Relaxed structures: Nb5Se4

Shear strain was applied to Nb5Se4 between [001] and [100]. The strain is the decrease of the right angle between them, in hundredths of a radian. Only the atoms relaxed in the strained cells.

Nb5Se4 (I4/m), +0.75% shear strain between [001] and [100], relaxed in r2SCAN:
{"group": "P-1", "cell": {"a": 3.449, "b": 7.232, "c": 7.232, "alpha": 86.88, "beta": 76.51, "gamma": 76.51}, "sites": [["Nb", "1a", 0, 0, 0], ["Nb", "2i", 0.3064, 0.3214, 0.0695], ["Nb", "2i", 0.3748, 0.9306, 0.3214], ["Se", "2i", 0.0582, 0.6602, 0.2218], ["Se", "2i", 0.2776, 0.7782, 0.6602]]}

Nb5Se4 (I4/m), +0.75% shear strain between [001] and [100], relaxed in PBEsol:
{"group": "P-1", "cell": {"a": 3.401, "b": 7.169, "c": 7.169, "alpha": 86.92, "beta": 76.58, "gamma": 76.58}, "sites": [["Nb", "1a", 0, 0, 0], ["Nb", "2i", 0.3056, 0.3222, 0.0704], ["Nb", "2i", 0.3749, 0.9296, 0.3222], ["Se", "2i", 0.0573, 0.6601, 0.2235], ["Se", "2i", 0.2784, 0.7765, 0.6601]]}

Nb5Se4 (I4/m), +1.5% shear strain between [001] and [100], relaxed in r2SCAN:
{"group": "P-1", "cell": {"a": 3.449, "b": 7.223, "c": 7.223, "alpha": 87.01, "beta": 76.8, "gamma": 76.8}, "sites": [["Nb", "1a", 0, 0, 0], ["Nb", "2i", 0.3083, 0.3214, 0.0695], ["Nb", "2i", 0.3756, 0.9306, 0.3215], ["Se", "2i", 0.0574, 0.6602, 0.2218], ["Se", "2i", 0.2744, 0.7781, 0.6602]]}

Nb5Se4 (I4/m), +1.5% shear strain between [001] and [100], relaxed in PBEsol:
{"group": "P-1", "cell": {"a": 3.401, "b": 7.16, "c": 7.16, "alpha": 87.05, "beta": 76.87, "gamma": 76.87}, "sites": [["Nb", "1a", 0, 0, 0], ["Nb", "2i", 0.3074, 0.3222, 0.0704], ["Nb", "2i", 0.3757, 0.9297, 0.3222], ["Se", "2i", 0.0564, 0.6601, 0.2235], ["Se", "2i", 0.2751, 0.7765, 0.6601]]}

Nb5Se4 (I4/m), +2.25% shear strain between [001] and [100], relaxed in r2SCAN:
{"group": "P-1", "cell": {"a": 3.449, "b": 7.214, "c": 7.214, "alpha": 87.15, "beta": 77.08, "gamma": 77.08}, "sites": [["Nb", "1a", 0, 0, 0], ["Nb", "2i", 0.3102, 0.3215, 0.0694], ["Nb", "2i", 0.3764, 0.9306, 0.3215], ["Se", "2i", 0.0567, 0.6602, 0.2218], ["Se", "2i", 0.2712, 0.7781, 0.6602]]}

Nb5Se4 (I4/m), +2.25% shear strain between [001] and [100], relaxed in PBEsol:
{"group": "P-1", "cell": {"a": 3.401, "b": 7.151, "c": 7.151, "alpha": 87.18, "beta": 77.16, "gamma": 77.16}, "sites": [["Nb", "1a", 0, 0, 0], ["Nb", "2i", 0.3093, 0.3222, 0.0704], ["Nb", "2i", 0.3765, 0.9297, 0.3222], ["Se", "2i", 0.0554, 0.6601, 0.2235], ["Se", "2i", 0.2718, 0.7765, 0.6601]]}
